Relaxed structures: Sr4SnO6

In Sr4SnO6, one Sn atom in 4 was replaced by Ge, Pb or Bi. All runs used one cell of 44 atoms, in which the atoms and the lattice relaxed.

Sr4SnO6 (R-3c), relaxed in HSE06:
{"group": "R-3c", "cell": {"a": 9.894, "c": 12.014}, "sites": [["O", "36f", 0.0282, 0.1847, 0.8987], ["Sn", "6b", 0, 0, 0], ["Sr", "6a", 0, 0, 0.25], ["Sr", "18e", 0, 0.3597, 0.75]]}

Sr4SnO6 (R-3c), relaxed in r2SCAN+rVV10:
{"group": "R-3c", "cell": {"a": 9.845, "c": 12.012}, "sites": [["O", "36f", 0.0273, 0.1855, 0.8986], ["Sn", "6b", 0, 0, 0], ["Sr", "6a", 0, 0, 0.25], ["Sr", "18e", 0, 0.3603, 0.75]]}

Ge substituting for Sn in Sr4SnO6 (R-3c), 1 in 4, relaxed in HSE06:
{"group": "R-3", "cell": {"a": 9.836, "c": 23.949}, "sites": [["Ge", "3a", 0, 0, 0], ["O", "18f", 0.021, 0.1723, 0.047], ["O", "18f", 0.0256, 0.841, 0.3001], ["O", "18f", 0.0259, 0.8413, 0.8014], ["O", "18f", 0.0357, 0.1886, 0.5508], ["Sn", "3b", 0, 0, 0.5], ["Sn", "6c", 0, 0, 0.2494], ["Sr", "6c", 0, 0, 0.123], ["Sr", "6c", 0, 0, 0.3746], ["Sr", "18f", 0.0021, 0.6401, 0.8748], ["Sr", "18f", 0.0058, 0.366, 0.6258]]}

Ge substituting for Sn in Sr4SnO6 (R-3c), 1 in 4, relaxed in PBEsol:
{"group": "R-3", "cell": {"a": 9.782, "c": 23.848}, "sites": [["Ge", "3a", 0, 0, 0], ["O", "18f", 0.0208, 0.1743, 0.0475], ["O", "18f", 0.0255, 0.839, 0.3006], ["O", "18f", 0.0259, 0.8393, 0.8018], ["O", "18f", 0.0346, 0.1902, 0.5513], ["Sn", "3b", 0, 0, 0.5], ["Sn", "6c", 0, 0, 0.2494], ["Sr", "6c", 0, 0, 0.1231], ["Sr", "6c", 0, 0, 0.3746], ["Sr", "18f", 0.0017, 0.6404, 0.875], ["Sr", "18f", 0.0054, 0.3655, 0.6256]]}

Ge substituting for Sn in Sr4SnO6 (R-3c), 1 in 4, relaxed in r2SCAN:
{"group": "R-3", "cell": {"a": 9.838, "c": 24.007}, "sites": [["Ge", "3a", 0, 0, 0], ["O", "18f", 0.0207, 0.1728, 0.0471], ["O", "18f", 0.0254, 0.8402, 0.3002], ["O", "18f", 0.0257, 0.8405, 0.8014], ["O", "18f", 0.0342, 0.1887, 0.5509], ["Sn", "3b", 0, 0, 0.5], ["Sn", "6c", 0, 0, 0.2494], ["Sr", "6c", 0, 0, 0.1231], ["Sr", "6c", 0, 0, 0.3746], ["Sr", "18f", 0.0018, 0.6403, 0.875], ["Sr", "18f", 0.0054, 0.3657, 0.6257]]}

Ge substituting for Sn in Sr4SnO6 (R-3c), 1 in 4, relaxed in r2SCAN+rVV10:
{"group": "R-3", "cell": {"a": 9.79, "c": 23.938}, "sites": [["Ge", "3a", 0, 0, 0], ["O", "18f", 0.0208, 0.1734, 0.0472], ["O", "18f", 0.0255, 0.8397, 0.3003], ["O", "18f", 0.0257, 0.84, 0.8014], ["O", "18f", 0.0335, 0.189, 0.5509], ["Sn", "3b", 0, 0, 0.5], ["Sn", "6c", 0, 0, 0.2494], ["Sr", "6c", 0, 0, 0.1231], ["Sr", "6c", 0, 0, 0.3746], ["Sr", "18f", 0.0015, 0.6401, 0.8751], ["Sr", "18f", 0.0052, 0.3657, 0.6256]]}

Pb substituting for Sn in Sr4SnO6 (R-3c), 1 in 4, relaxed in HSE06:
{"group": "R-3", "cell": {"a": 9.93, "c": 24.071}, "sites": [["O", "18f", 0.0219, 0.1814, 0.5505], ["O", "18f", 0.0287, 0.8443, 0.3008], ["O", "18f", 0.0293, 0.8449, 0.8004], ["O", "18f", 0.0353, 0.1937, 0.0528], ["Pb", "3a", 0, 0, 0], ["Sn", "3b", 0, 0, 0.5], ["Sn", "6c", 0, 0, 0.2502], ["Sr", "6c", 0, 0, 0.1255], ["Sr", "6c", 0, 0, 0.3752], ["Sr", "18f", 0.0007, 0.3606, 0.1255], ["Sr", "18f", 0.0031, 0.6436, 0.3752]]}

Pb substituting for Sn in Sr4SnO6 (R-3c), 1 in 4, relaxed in PBEsol:
{"group": "R-3", "cell": {"a": 9.875, "c": 23.977}, "sites": [["O", "18f", 0.0219, 0.1834, 0.5509], ["O", "18f", 0.0283, 0.8421, 0.3012], ["O", "18f", 0.0287, 0.8426, 0.8009], ["O", "18f", 0.0349, 0.196, 0.0534], ["Pb", "3a", 0, 0, 0], ["Sn", "3b", 0, 0, 0.5], ["Sn", "6c", 0, 0, 0.2502], ["Sr", "6c", 0, 0, 0.1254], ["Sr", "6c", 0, 0, 0.3752], ["Sr", "18f", 0.0004, 0.3608, 0.1256], ["Sr", "18f", 0.003, 0.6434, 0.3752]]}

Pb substituting for Sn in Sr4SnO6 (R-3c), 1 in 4, relaxed in r2SCAN:
{"group": "R-3", "cell": {"a": 9.932, "c": 24.136}, "sites": [["O", "18f", 0.0218, 0.182, 0.5505], ["O", "18f", 0.028, 0.8433, 0.3008], ["O", "18f", 0.0284, 0.8437, 0.8005], ["O", "18f", 0.0345, 0.1948, 0.053], ["Pb", "3a", 0, 0, 0], ["Sn", "3b", 0, 0, 0.5], ["Sn", "6c", 0, 0, 0.2502], ["Sr", "6c", 0, 0, 0.1254], ["Sr", "6c", 0, 0, 0.3752], ["Sr", "18f", 0.0005, 0.3611, 0.1256], ["Sr", "18f", 0.003, 0.6432, 0.3752]]}

Pb substituting for Sn in Sr4SnO6 (R-3c), 1 in 4, relaxed in r2SCAN+rVV10:
{"group": "R-3", "cell": {"a": 9.881, "c": 24.07}, "sites": [["O", "18f", 0.0222, 0.1828, 0.5506], ["O", "18f", 0.0277, 0.8425, 0.3008], ["O", "18f", 0.0281, 0.8429, 0.8005], ["O", "18f", 0.0339, 0.1951, 0.053], ["Pb", "3a", 0, 0, 0], ["Sn", "3b", 0, 0, 0.5], ["Sn", "6c", 0, 0, 0.2502], ["Sr", "6c", 0, 0, 0.1254], ["Sr", "6c", 0, 0, 0.3752], ["Sr", "18f", 0.0003, 0.3615, 0.1256], ["Sr", "18f", 0.0028, 0.6426, 0.3751]]}

Bi substituting for Sn in Sr4SnO6 (R-3c), 1 in 4, spin-polarized, relaxed in HSE06:
{"group": "R-3", "cell": {"a": 9.963, "c": 24.112}, "sites": [["Bi", "3a", 0, 0, 0], ["O", "18f", 0.0152, 0.1779, 0.5504], ["O", "18f", 0.0286, 0.8447, 0.3009], ["O", "18f", 0.0305, 0.8462, 0.8001], ["O", "18f", 0.0413, 0.1993, 0.0542], ["Sn", "3b", 0, 0, 0.5], ["Sn", "6c", 0, 0, 0.2504], ["Sr", "6c", 0, 0, 0.1261], ["Sr", "6c", 0, 0, 0.3754], ["Sr", "18f", 0.001, 0.3609, 0.1259], ["Sr", "18f", 0.0058, 0.6467, 0.3754]]}

Bi substituting for Sn in Sr4SnO6 (R-3c), 1 in 4, spin-polarized, relaxed in PBEsol:
{"group": "R-3", "cell": {"a": 9.904, "c": 24.017}, "sites": [["Bi", "3a", 0, 0, 0], ["O", "18f", 0.016, 0.1803, 0.5508], ["O", "18f", 0.0279, 0.8422, 0.3013], ["O", "18f", 0.0298, 0.8438, 0.8006], ["O", "18f", 0.0408, 0.2011, 0.0546], ["Sn", "3b", 0, 0, 0.5], ["Sn", "6c", 0, 0, 0.2504], ["Sr", "6c", 0, 0, 0.126], ["Sr", "6c", 0, 0, 0.3754], ["Sr", "18f", 0.0007, 0.3612, 0.126], ["Sr", "18f", 0.0056, 0.6462, 0.3753]]}

Bi substituting for Sn in Sr4SnO6 (R-3c), 1 in 4, spin-polarized, relaxed in r2SCAN:
{"group": "R-3", "cell": {"a": 9.961, "c": 24.177}, "sites": [["Bi", "3a", 0, 0, 0], ["O", "18f", 0.0166, 0.1793, 0.5504], ["O", "18f", 0.0278, 0.8435, 0.3009], ["O", "18f", 0.0292, 0.8447, 0.8002], ["O", "18f", 0.0398, 0.1999, 0.0543], ["Sn", "3b", 0, 0, 0.5], ["Sn", "6c", 0, 0, 0.2504], ["Sr", "6c", 0, 0, 0.126], ["Sr", "6c", 0, 0, 0.3754], ["Sr", "18f", 0.0007, 0.3615, 0.126], ["Sr", "18f", 0.0054, 0.646, 0.3753]]}

Bi substituting for Sn in Sr4SnO6 (R-3c), 1 in 4, spin-polarized, relaxed in r2SCAN+rVV10:
{"group": "R-3", "cell": {"a": 9.908, "c": 24.113}, "sites": [["Bi", "3a", 0, 0, 0], ["O", "18f", 0.0181, 0.1805, 0.5505], ["O", "18f", 0.0275, 0.8428, 0.3009], ["O", "18f", 0.0286, 0.8437, 0.8003], ["O", "18f", 0.0385, 0.1999, 0.0543], ["Sn", "3b", 0, 0, 0.5], ["Sn", "6c", 0, 0, 0.2504], ["Sr", "6c", 0, 0, 0.126], ["Sr", "6c", 0, 0, 0.3754], ["Sr", "18f", 0.0006, 0.362, 0.126], ["Sr", "18f", 0.005, 0.645, 0.3753]]}
